Relaxed structures: Cu2PbTe3

In Cu2PbTe3, every Cu atom was replaced by Li or Ag. Each began in the structure of Cu2PbTe3, and the atoms and the lattice relaxed within its symmetry.

Cu2PbTe3 (Imm2), relaxed in SOGGA (VASP):
{"group": "Imm2", "cell": {"a": 4.294, "b": 13.092, "c": 6.088}, "sites": [["Cu", "4d", 0, 0.3281, 0.0037], ["Pb", "2a", 0, 0, 0.0264], ["Te", "2b", 0, 0.5, 0.1942], ["Te", "4d", 0, 0.1885, 0.2887]]}

Cu2PbTe3 (Imm2), relaxed in HISS (our DFT code):
{"group": "Imm2", "cell": {"a": 4.409, "b": 13.126, "c": 6.111}, "sites": [["Cu", "4d", 0, 0.3293, 0.9997], ["Pb", "2a", 0, 0, 0.0284], ["Te", "2b", 0, 0.5, 0.2202], ["Te", "4d", 0, 0.1807, 0.2786]]}

Cu2PbTe3 (Imm2), relaxed in LDA (CP2K):
{"group": "Imm2", "cell": {"a": 4.3, "b": 13.023, "c": 6.075}, "sites": [["Cu", "4d", 0, 0.3286, 0.0033], ["Pb", "2a", 0, 0, 0.0254], ["Te", "2b", 0, 0.5, 0.2026], ["Te", "4d", 0, 0.1858, 0.2853]]}

Li2PbTe3 (Imm2), relaxed in PBEsol (our DFT code):
{"group": "Imm2", "cell": {"a": 4.608, "b": 13.567, "c": 6.206}, "sites": [["Li", "4d", 0, 0.3287, 0.9963], ["Pb", "2a", 0, 0, 0.0284], ["Te", "2b", 0, 0.5, 0.2349], ["Te", "4d", 0, 0.1743, 0.2747]]}

Li2PbTe3 (Imm2), relaxed in HSE06 (our DFT code):
{"group": "Imm2", "cell": {"a": 4.566, "b": 13.654, "c": 6.428}, "sites": [["Li", "4d", 0, 0.3304, 0.996], ["Pb", "2a", 0, 0, 0.0342], ["Te", "2b", 0, 0.5, 0.2483], ["Te", "4d", 0, 0.1734, 0.2653]]}

Ag2PbTe3 (Imm2), relaxed in PBEsol (our DFT code):
{"group": "Imm2", "cell": {"a": 4.625, "b": 13.676, "c": 6.334}, "sites": [["Ag", "4d", 0, 0.3314, 0.9993], ["Pb", "2a", 0, 0, 0.0254], ["Te", "2b", 0, 0.5, 0.2327], ["Te", "4d", 0, 0.1777, 0.2743]]}

Ag2PbTe3 (Imm2), relaxed in SOGGA (VASP):
{"group": "Imm2", "cell": {"a": 4.611, "b": 13.6, "c": 6.289}, "sites": [["Ag", "4d", 0, 0.3316, 0.0016], ["Pb", "2a", 0, 0, 0.974], ["Te", "2b", 0, 0.5, 0.7669], ["Te", "4d", 0, 0.178, 0.7253]]}

Ag2PbTe3 (Imm2), relaxed in r2SCAN+SOC (our DFT code):
{"group": "Imm2", "cell": {"a": 4.71, "b": 13.776, "c": 6.406}, "sites": [["Ag", "4d", 0, 0.3316, 0.9975], ["Pb", "2a", 0, 0, 0.025], ["Te", "2b", 0, 0.5, 0.241], ["Te", "4d", 0, 0.1753, 0.2722]]}

Ag2PbTe3 (Imm2), relaxed in HISS (our DFT code):
{"group": "Imm2", "cell": {"a": 4.622, "b": 13.743, "c": 6.481}, "sites": [["Ag", "4d", 0, 0.3329, 0.0018], ["Pb", "2a", 0, 0, 0.9689], ["Te", "2b", 0, 0.5, 0.7472], ["Te", "4d", 0, 0.1723, 0.7375]]}

Ag2PbTe3 (Imm2), relaxed in HSE06 (our DFT code):
{"group": "Imm2", "cell": {"a": 4.664, "b": 13.801, "c": 6.474}, "sites": [["Ag", "4d", 0, 0.3323, 0.9979], ["Pb", "2a", 0, 0, 0.0295], ["Te", "2b", 0, 0.5, 0.2487], ["Te", "4d", 0, 0.1732, 0.2657]]}

Ag2PbTe3 (Imm2), relaxed in LDA (CP2K):
{"group": "Imm2", "cell": {"a": 4.597, "b": 13.524, "c": 6.289}, "sites": [["Ag", "4d", 0, 0.332, 0.9987], ["Pb", "2a", 0, 0, 0.025], ["Te", "2b", 0, 0.5, 0.2395], ["Te", "4d", 0, 0.1758, 0.2717]]}
